Relaxed structures: Ru4RhCoAl6

Biaxial strain was applied to Ru4RhCoAl6 in the (001) plane. Positive strain is tensile. The atoms and the rest of the lattice relaxed, so that the only stress is the imposed one.

Ru4RhCoAl6 (P4mm), relaxed in r2SCAN (GPAW):
{"group": "P4mm", "cell": {"a": 4.193, "c": 8.907}, "sites": [["Al", "2c", 0, 0.5, 0.0008], ["Al", "2c", 0, 0.5, 0.3371], ["Al", "2c", 0, 0.5, 0.662], ["Co", "1b", 0.5, 0.5, 0.5007], ["Rh", "1a", 0, 0, 0.8312], ["Ru", "1a", 0, 0, 0.169], ["Ru", "1a", 0, 0, 0.5004], ["Ru", "1b", 0.5, 0.5, 0.1698], ["Ru", "1b", 0.5, 0.5, 0.8291]]}

Ru4RhCoAl6 (P4mm), relaxed in PBE (SIESTA):
{"group": "P4mm", "cell": {"a": 4.226, "c": 8.964}, "sites": [["Al", "2c", 0, 0.5, 0.0007], ["Al", "2c", 0, 0.5, 0.3368], ["Al", "2c", 0, 0.5, 0.6623], ["Co", "1b", 0.5, 0.5, 0.501], ["Rh", "1a", 0, 0, 0.8312], ["Ru", "1a", 0, 0, 0.1691], ["Ru", "1a", 0, 0, 0.5004], ["Ru", "1b", 0.5, 0.5, 0.1693], ["Ru", "1b", 0.5, 0.5, 0.8293]]}

Ru4RhCoAl6 (P4mm), +0.75% biaxial strain in the (001) plane, relaxed in PBEsol (GPAW):
{"group": "P4mm", "cell": {"a": 4.216, "c": 8.821}, "sites": [["Al", "2c", 0, 0.5, 0.0011], ["Al", "2c", 0, 0.5, 0.3364], ["Al", "2c", 0, 0.5, 0.6624], ["Co", "1b", 0.5, 0.5, 0.501], ["Rh", "1a", 0, 0, 0.8312], ["Ru", "1a", 0, 0, 0.1693], ["Ru", "1a", 0, 0, 0.5003], ["Ru", "1b", 0.5, 0.5, 0.1692], ["Ru", "1b", 0.5, 0.5, 0.8291]]}

Ru4RhCoAl6 (P4mm), +0.75% biaxial strain in the (001) plane, relaxed in PBE (SIESTA):
{"group": "P4mm", "cell": {"a": 4.258, "c": 8.911}, "sites": [["Al", "2c", 0, 0.5, 0.0011], ["Al", "2c", 0, 0.5, 0.3363], ["Al", "2c", 0, 0.5, 0.6625], ["Co", "1b", 0.5, 0.5, 0.5008], ["Rh", "1a", 0, 0, 0.8313], ["Ru", "1a", 0, 0, 0.1691], ["Ru", "1a", 0, 0, 0.5004], ["Ru", "1b", 0.5, 0.5, 0.1696], ["Ru", "1b", 0.5, 0.5, 0.829]]}

Ru4RhCoAl6 (P4mm), +1.5% biaxial strain in the (001) plane, relaxed in PBEsol (GPAW):
{"group": "P4mm", "cell": {"a": 4.247, "c": 8.773}, "sites": [["Al", "2c", 0, 0.5, 0.0015], ["Al", "2c", 0, 0.5, 0.3358], ["Al", "2c", 0, 0.5, 0.6626], ["Co", "1b", 0.5, 0.5, 0.501], ["Rh", "1a", 0, 0, 0.8313], ["Ru", "1a", 0, 0, 0.1693], ["Ru", "1a", 0, 0, 0.5002], ["Ru", "1b", 0.5, 0.5, 0.1693], ["Ru", "1b", 0.5, 0.5, 0.829]]}

Ru4RhCoAl6 (P4mm), +1.5% biaxial strain in the (001) plane, relaxed in PBE (SIESTA):
{"group": "P4mm", "cell": {"a": 4.29, "c": 8.863}, "sites": [["Al", "2c", 0, 0.5, 0.0015], ["Al", "2c", 0, 0.5, 0.3358], ["Al", "2c", 0, 0.5, 0.6627], ["Co", "1b", 0.5, 0.5, 0.5007], ["Rh", "1a", 0, 0, 0.8315], ["Ru", "1a", 0, 0, 0.1691], ["Ru", "1a", 0, 0, 0.5002], ["Ru", "1b", 0.5, 0.5, 0.1697], ["Ru", "1b", 0.5, 0.5, 0.8289]]}

Ru4RhCoAl6 (P4mm), +2.25% biaxial strain in the (001) plane, relaxed in PBEsol (GPAW):
{"group": "P4mm", "cell": {"a": 4.279, "c": 8.726}, "sites": [["Al", "2c", 0, 0.5, 0.0018], ["Al", "2c", 0, 0.5, 0.3353], ["Al", "2c", 0, 0.5, 0.6628], ["Co", "1b", 0.5, 0.5, 0.5009], ["Rh", "1a", 0, 0, 0.8315], ["Ru", "1a", 0, 0, 0.1692], ["Ru", "1a", 0, 0, 0.5001], ["Ru", "1b", 0.5, 0.5, 0.1695], ["Ru", "1b", 0.5, 0.5, 0.8289]]}

Ru4RhCoAl6 (P4mm), +2.25% biaxial strain in the (001) plane, relaxed in r2SCAN (GPAW):
{"group": "P4mm", "cell": {"a": 4.287, "c": 8.764}, "sites": [["Al", "2c", 0, 0.5, 0.0019], ["Al", "2c", 0, 0.5, 0.3356], ["Al", "2c", 0, 0.5, 0.6625], ["Co", "1b", 0.5, 0.5, 0.5005], ["Rh", "1a", 0, 0, 0.8316], ["Ru", "1a", 0, 0, 0.169], ["Ru", "1a", 0, 0, 0.5001], ["Ru", "1b", 0.5, 0.5, 0.1702], ["Ru", "1b", 0.5, 0.5, 0.8287]]}

Ru4RhCoAl6 (P4mm), +2.25% biaxial strain in the (001) plane, relaxed in PBE (SIESTA):
{"group": "P4mm", "cell": {"a": 4.322, "c": 8.818}, "sites": [["Al", "2c", 0, 0.5, 0.0018], ["Al", "2c", 0, 0.5, 0.3353], ["Al", "2c", 0, 0.5, 0.6629], ["Co", "1b", 0.5, 0.5, 0.5006], ["Rh", "1a", 0, 0, 0.8316], ["Ru", "1a", 0, 0, 0.1691], ["Ru", "1a", 0, 0, 0.5001], ["Ru", "1b", 0.5, 0.5, 0.1698], ["Ru", "1b", 0.5, 0.5, 0.8288]]}

Ru4RhCoAl6 (P4mm), +2.25% biaxial strain in the (001) plane, other dimensions held, relaxed in PBEsol (GPAW):
{"group": "P4mm", "cell": {"a": 4.279, "c": 8.873}, "sites": [["Al", "2c", 0, 0.5, 0.0015], ["Al", "2c", 0, 0.5, 0.3356], ["Al", "2c", 0, 0.5, 0.6628], ["Co", "1b", 0.5, 0.5, 0.5011], ["Rh", "1a", 0, 0, 0.8313], ["Ru", "1a", 0, 0, 0.1694], ["Ru", "1a", 0, 0, 0.5001], ["Ru", "1b", 0.5, 0.5, 0.1692], ["Ru", "1b", 0.5, 0.5, 0.8291]]}

Ru4RhCoAl6 (P4mm), +2.25% biaxial strain in the (001) plane, other dimensions held, relaxed in PBE (SIESTA):
{"group": "P4mm", "cell": {"a": 4.322, "c": 8.963}, "sites": [["Al", "2c", 0, 0.5, 0.0016], ["Al", "2c", 0, 0.5, 0.3355], ["Al", "2c", 0, 0.5, 0.6629], ["Co", "1b", 0.5, 0.5, 0.5008], ["Rh", "1a", 0, 0, 0.8314], ["Ru", "1a", 0, 0, 0.1691], ["Ru", "1a", 0, 0, 0.5002], ["Ru", "1b", 0.5, 0.5, 0.1694], ["Ru", "1b", 0.5, 0.5, 0.829]]}
